Relaxed structures: Al2TiO5

A uniaxial stress strained Al2TiO5 along [010]. Positive strain is tensile. The atoms and the rest of the lattice relaxed, so that the only stress is the imposed one.

Al2TiO5 (Cmcm), -2.4% uniaxial strain along [010], relaxed in r2SCAN:
{"group": "Cmcm", "cell": {"a": 3.623, "b": 9.123, "c": 9.696}, "sites": [["Al", "8f", 0, 0.1422, 0.5553], ["O", "4c", 0, 0.2356, 0.75], ["O", "8f", 0, 0.0445, 0.1174], ["O", "8f", 0, 0.3145, 0.0654], ["Ti", "4c", 0, 0.1859, 0.25]]}

Al2TiO5 (Cmcm), -2.4% uniaxial strain along [010], relaxed in PBEsol:
{"group": "Cmcm", "cell": {"a": 3.634, "b": 9.136, "c": 9.669}, "sites": [["Al", "8f", 0, 0.1424, 0.5557], ["O", "4c", 0, 0.2354, 0.75], ["O", "8f", 0, 0.0448, 0.118], ["O", "8f", 0, 0.3146, 0.0657], ["Ti", "4c", 0, 0.1869, 0.25]]}

Al2TiO5 (Cmcm), -1.2% uniaxial strain along [010], relaxed in r2SCAN:
{"group": "Cmcm", "cell": {"a": 3.607, "b": 9.235, "c": 9.683}, "sites": [["Al", "8f", 0, 0.1414, 0.5555], ["O", "4c", 0, 0.2358, 0.75], ["O", "8f", 0, 0.0444, 0.1172], ["O", "8f", 0, 0.3134, 0.066], ["Ti", "4c", 0, 0.1849, 0.25]]}

Al2TiO5 (Cmcm), -1.2% uniaxial strain along [010], relaxed in PBEsol:
{"group": "Cmcm", "cell": {"a": 3.618, "b": 9.248, "c": 9.656}, "sites": [["Al", "8f", 0, 0.1416, 0.5559], ["O", "4c", 0, 0.2356, 0.75], ["O", "8f", 0, 0.0447, 0.1178], ["O", "8f", 0, 0.3134, 0.0662], ["Ti", "4c", 0, 0.1858, 0.25]]}

Al2TiO5 (Cmcm), +1.2% uniaxial strain along [010], relaxed in r2SCAN:
{"group": "Cmcm", "cell": {"a": 3.577, "b": 9.459, "c": 9.66}, "sites": [["Al", "8f", 0, 0.1396, 0.556], ["O", "4c", 0, 0.2361, 0.75], ["O", "8f", 0, 0.0447, 0.1168], ["O", "8f", 0, 0.3118, 0.0671], ["Ti", "4c", 0, 0.1833, 0.25]]}

Al2TiO5 (Cmcm), +1.2% uniaxial strain along [010], relaxed in PBEsol:
{"group": "Cmcm", "cell": {"a": 3.589, "b": 9.472, "c": 9.63}, "sites": [["Al", "8f", 0, 0.1399, 0.5564], ["O", "4c", 0, 0.236, 0.75], ["O", "8f", 0, 0.0448, 0.1174], ["O", "8f", 0, 0.3115, 0.0673], ["Ti", "4c", 0, 0.1841, 0.25]]}

Al2TiO5 (Cmcm), +2.4% uniaxial strain along [010], relaxed in r2SCAN:
{"group": "Cmcm", "cell": {"a": 3.562, "b": 9.571, "c": 9.65}, "sites": [["Al", "8f", 0, 0.1387, 0.5563], ["O", "4c", 0, 0.2363, 0.75], ["O", "8f", 0, 0.0449, 0.1167], ["O", "8f", 0, 0.3112, 0.0676], ["Ti", "4c", 0, 0.1827, 0.25]]}

Al2TiO5 (Cmcm), +2.4% uniaxial strain along [010], relaxed in PBEsol:
{"group": "Cmcm", "cell": {"a": 3.574, "b": 9.585, "c": 9.62}, "sites": [["Al", "8f", 0, 0.1391, 0.5566], ["O", "4c", 0, 0.2363, 0.75], ["O", "8f", 0, 0.045, 0.1172], ["O", "8f", 0, 0.3109, 0.0678], ["Ti", "4c", 0, 0.1833, 0.25]]}

Al2TiO5 (Cmcm), +2.4% uniaxial strain along [010], other dimensions held, relaxed in r2SCAN:
{"group": "Cmcm", "cell": {"a": 3.592, "b": 9.571, "c": 9.671}, "sites": [["Al", "8f", 0, 0.1394, 0.5562], ["O", "4c", 0, 0.2372, 0.75], ["O", "8f", 0, 0.0448, 0.1166], ["O", "8f", 0, 0.311, 0.0675], ["Ti", "4c", 0, 0.1825, 0.25]]}

Al2TiO5 (Cmcm), +2.4% uniaxial strain along [010], other dimensions held, relaxed in PBEsol:
{"group": "Cmcm", "cell": {"a": 3.604, "b": 9.585, "c": 9.641}, "sites": [["Al", "8f", 0, 0.1397, 0.5566], ["O", "4c", 0, 0.2372, 0.75], ["O", "8f", 0, 0.0449, 0.1172], ["O", "8f", 0, 0.3106, 0.0678], ["Ti", "4c", 0, 0.1832, 0.25]]}
